Relaxed structures: Ba2CuHgS4

In Ba2CuHgS4, one S atom in 16 (5-fold site) was replaced by P, As or Se. All runs used one cell of 32 atoms, in which the atoms and the lattice relaxed.

Ba2CuHgS4 (P4/mmm), relaxed in r2SCAN:
{"group": "P4/mmm", "cell": {"a": 4.587, "c": 11.14}, "sites": [["Ba", "2h", 0.5, 0.5, 0.3036], ["Cu", "1b", 0, 0, 0.5], ["Hg", "1a", 0, 0, 0], ["S", "2e", 0, 0.5, 0.5], ["S", "2g", 0, 0, 0.2084]]}

P substituting for S (5-fold site) in Ba2CuHgS4 (P4/mmm), 1 in 16, relaxed in r2SCAN:
{"group": "I4mm", "cell": {"a": 9.122, "c": 22.221}, "sites": [["Ba", "8c", 0.2487, 0.2487, 0.6486], ["Ba", "8c", 0.2497, 0.2497, 0.3496], ["Cu", "2a", 0, 0, 0.2765], ["Cu", "2a", 0, 0, 0.7533], ["Cu", "4b", 0, 0.5, 0.257], ["Hg", "2a", 0, 0, 0.4943], ["Hg", "2a", 0, 0, 0.9994], ["Hg", "4b", 0, 0.5, 0.4982], ["P", "2a", 0, 0, 0.3888], ["S", "2a", 0, 0, 0.1034], ["S", "2a", 0, 0, 0.6016], ["S", "2a", 0, 0, 0.8951], ["S", "4b", 0, 0.5, 0.1026], ["S", "4b", 0, 0.5, 0.3937], ["S", "8d", 0, 0.2498, 0.249], ["S", "8d", 0, 0.2506, 0.749]]}

P substituting for S (5-fold site) in Ba2CuHgS4 (P4/mmm), 1 in 16, relaxed in PBEsol:
{"group": "I4mm", "cell": {"a": 8.99, "c": 21.766}, "sites": [["Ba", "8c", 0.2485, 0.2485, 0.6473], ["Ba", "8c", 0.2494, 0.2494, 0.349], ["Cu", "2a", 0, 0, 0.2782], ["Cu", "2a", 0, 0, 0.7602], ["Cu", "4b", 0, 0.5, 0.2631], ["Hg", "2a", 0, 0, 0.4958], ["Hg", "2a", 0, 0, 0.9983], ["Hg", "4b", 0, 0.5, 0.4969], ["P", "2a", 0, 0, 0.3887], ["S", "2a", 0, 0, 0.1043], ["S", "2a", 0, 0, 0.6044], ["S", "2a", 0, 0, 0.8918], ["S", "4b", 0, 0.5, 0.1032], ["S", "4b", 0, 0.5, 0.3901], ["S", "8d", 0, 0.2488, 0.2482], ["S", "8d", 0, 0.2506, 0.7484]]}

As substituting for S (5-fold site) in Ba2CuHgS4 (P4/mmm), 1 in 16, relaxed in r2SCAN:
{"group": "I4mm", "cell": {"a": 9.138, "c": 22.33}, "sites": [["As", "2a", 0, 0, 0.3927], ["Ba", "8c", 0.2488, 0.2488, 0.6491], ["Ba", "8c", 0.249, 0.249, 0.8492], ["Cu", "2a", 0, 0, 0.2663], ["Cu", "2a", 0, 0, 0.75], ["Cu", "4b", 0, 0.5, 0.2558], ["Hg", "2a", 0, 0, 0.5016], ["Hg", "2a", 0, 0, 0.9996], ["Hg", "4b", 0, 0.5, 0.4976], ["S", "2a", 0, 0, 0.1032], ["S", "2a", 0, 0, 0.6085], ["S", "2a", 0, 0, 0.8957], ["S", "4b", 0, 0.5, 0.1017], ["S", "4b", 0, 0.5, 0.3935], ["S", "8d", 0, 0.2499, 0.2489], ["S", "8d", 0, 0.251, 0.7492]]}

As substituting for S (5-fold site) in Ba2CuHgS4 (P4/mmm), 1 in 16, relaxed in PBEsol:
{"group": "I4mm", "cell": {"a": 9.007, "c": 21.85}, "sites": [["As", "2a", 0, 0, 0.3909], ["Ba", "8c", 0.2488, 0.2488, 0.6477], ["Ba", "8c", 0.2489, 0.2489, 0.8483], ["Cu", "2a", 0, 0, 0.2724], ["Cu", "2a", 0, 0, 0.7575], ["Cu", "4b", 0, 0.5, 0.2633], ["Hg", "2a", 0, 0, 0.5018], ["Hg", "2a", 0, 0, 0.9984], ["Hg", "4b", 0, 0.5, 0.4961], ["S", "2a", 0, 0, 0.1041], ["S", "2a", 0, 0, 0.6102], ["S", "2a", 0, 0, 0.8922], ["S", "4b", 0, 0.5, 0.1022], ["S", "4b", 0, 0.5, 0.3897], ["S", "8d", 0, 0.2493, 0.2482], ["S", "8d", 0, 0.2511, 0.7483]]}

Se substituting for S (5-fold site) in Ba2CuHgS4 (P4/mmm), 1 in 16, relaxed in r2SCAN:
{"group": "I4mm", "cell": {"a": 9.188, "c": 22.368}, "sites": [["Ba", "8c", 0.2475, 0.2475, 0.8475], ["Ba", "8c", 0.2495, 0.2495, 0.152], ["Cu", "2a", 0, 0, 0.2499], ["Cu", "2a", 0, 0, 0.7477], ["Cu", "4b", 0, 0.5, 0.2496], ["Hg", "2a", 0, 0, 0.0001], ["Hg", "2a", 0, 0, 0.5053], ["Hg", "4b", 0, 0.5, 0.4993], ["S", "2a", 0, 0, 0.1039], ["S", "2a", 0, 0, 0.6092], ["S", "2a", 0, 0, 0.8962], ["S", "4b", 0, 0.5, 0.1032], ["S", "4b", 0, 0.5, 0.3954], ["S", "8d", 0, 0.25, 0.2501], ["S", "8d", 0, 0.2503, 0.7494], ["Se", "2a", 0, 0, 0.3967]]}

Se substituting for S (5-fold site) in Ba2CuHgS4 (P4/mmm), 1 in 16, relaxed in PBEsol:
{"group": "I4mm", "cell": {"a": 9.07, "c": 21.873}, "sites": [["Ba", "8c", 0.2473, 0.2473, 0.8484], ["Ba", "8c", 0.2494, 0.2494, 0.1516], ["Cu", "2a", 0, 0, 0.2492], ["Cu", "2a", 0, 0, 0.7451], ["Cu", "4b", 0, 0.5, 0.2482], ["Hg", "2a", 0, 0, 0.0003], ["Hg", "2a", 0, 0, 0.5054], ["Hg", "4b", 0, 0.5, 0.4995], ["S", "2a", 0, 0, 0.1062], ["S", "2a", 0, 0, 0.6117], ["S", "2a", 0, 0, 0.8944], ["S", "4b", 0, 0.5, 0.1056], ["S", "4b", 0, 0.5, 0.3936], ["S", "8d", 0, 0.25, 0.2504], ["S", "8d", 0, 0.2503, 0.7496], ["Se", "2a", 0, 0, 0.3943]]}
